Monoclinic CsKAs2O4 from first principles

This crystal was derived from CsSbO2 (C2/c) by replacing 50% of the Cs by K in an ordered pattern, then replacing Sb by As.

How was it computed?
r2SCAN: meta-GGA DFT (our DFT code), gave the structure
HSE06: hybrid DFT (our DFT code), at the r2SCAN geometry
PBEsol: plane-wave DFT (our DFT code), relaxed for itself

Computing times, on virtual CPUs of a shared AMD EPYC server
Method | k-points | One run
r2SCAN (our DFT code) | 5×5×6 | 90 s on 1 CPU
PBEsol (our DFT code) | 5×5×6 | 71 s on 1 CPU
r2SCAN+D3(BJ) (our DFT code) | 5×5×6 | 52 s on 1 CPU
TASK (VASP) | 5×5×6 | not given
HSE06 (our DFT code) | 3×3×3 | 51 s on 1 CPU
r2SCANh (our DFT code) | 3×3×3 | 64 s on 1 CPU
One run is the wall time to compute the 8-atom cell from scratch, at fixed geometry with those k-points, plus any analysis of its bands, orbitals and charges, which differs between methods.

A machine-learned potential finds that this structure, once disturbed, distorts and gains at least 22 meV per atom.

Where are the atoms?
The crystal is monoclinic (C2). Its primitive cell in POSCAR format:
CsKAs2O4
1.0
3.7168 -4.8125 0.0283
3.7168 4.8125 0.0283
-2.6645 0 4.5235
O As K Cs
4 2 1 1
Direct
0.7103 0.6319 0.2037
0.2795 0.374 0.7905
0.3681 0.2897 0.2963
0.626 0.7205 0.7095
0.4275 0.5725 0.25
0.5657 0.4343 0.75
0.8618 0.1382 0.25
0.1611 0.8389 0.75

Cs has 6 O at 2.92 to 3.14 Å; K has 4 O at 2.79 to 2.89 Å; As has 4 O at 1.77 to 2.10 Å.

What is known of its stability?
At 0 K, r2SCAN finds it unstable, with imaginary vibration at the zone centre (down to 55i cm⁻¹), though PBEsol finds no imaginary vibration at the zone centre.

What does the calculation predict?
Property | r2SCAN | HSE06 | PBEsol
Band gap (eV) | 3.14 | 3.90 | 2.72
Formation energy (eV/atom) | −1.551 | n/a | −1.489
Volume per atom (Å³) | 20.32 | n/a | 20.07
Mean static permittivity | n/a | n/a | 27.6
Bulk modulus (GPa) | n/a | n/a | 23
Harmonic-mean hole mass (m_e) | 3.02 | n/a | 2.98

In r2SCAN the valence edge is mainly O p.